Crystal record: SrZnAl2As (P3m1)

This crystal was built from SrGaAl2As (P3m1; itself made from SrAl2Si2 by substitution) by replacing Ga by Zn.

We optimised the atoms and lattice with plane-wave r2SCAN in VASP, keeping the symmetry. For comparison we relaxed it with PBEsol (GPAW), the machine-learned potential MACE-MPA-0 and AM05 (VASP).

Computing times, on virtual CPUs of a shared Intel Xeon server
Method | k-points | One run
r2SCAN (VASP) | 11×11×6 | not given
PBEsol (GPAW) | 11×11×6 | 1.7 min on 2 CPUs
AM05 (VASP) | 11×11×6 | not given
LAK (VASP) | 11×11×6 | not given
MACE-MPA-0 | n/a | under 1 s on 1 CPU
One run is the wall time to compute the 5-atom cell from scratch, at fixed geometry with those k-points, plus any analysis of its bands, orbitals and charges, which differs between methods.

The density of states is a broadened average over interpolated bands, and can be 20% or more from the value at the Fermi level itself.

Trigonal, P3m1 (No. 156), with a = 4.131 Å, c = 7.830 Å
Al 1b (1/3, 2/3, 0.372), 1a (0, 0, 0.600)
Zn 1a (0, 0, 0.279)
As 1b (1/3, 2/3, 0.736)
Sr 1c (2/3, 1/3, 0.013)

Property | r2SCAN | PBEsol | MACE-MPA-0 | AM05
Formation energy (eV/atom) | −0.379 | −0.287 | −0.301 | −0.243
Volume per atom (Å³) | 23.14 | 22.82 | 23.54 | 22.83
Bulk modulus (GPa) | n/a | n/a | 40 | n/a
Density of states at E_F (states/eV per atom) | 0.24 | 0.26 | n/a | 0.26

It has no band gap in r2SCAN, and the states at the Fermi level are mainly Zn p and Al p. Local-orbital BLYP in the program SIESTA disagrees on the volume per atom, giving 25.33 Å³.

At 0 K, MACE-MPA-0 finds no imaginary vibration in a supercell of 20 atoms.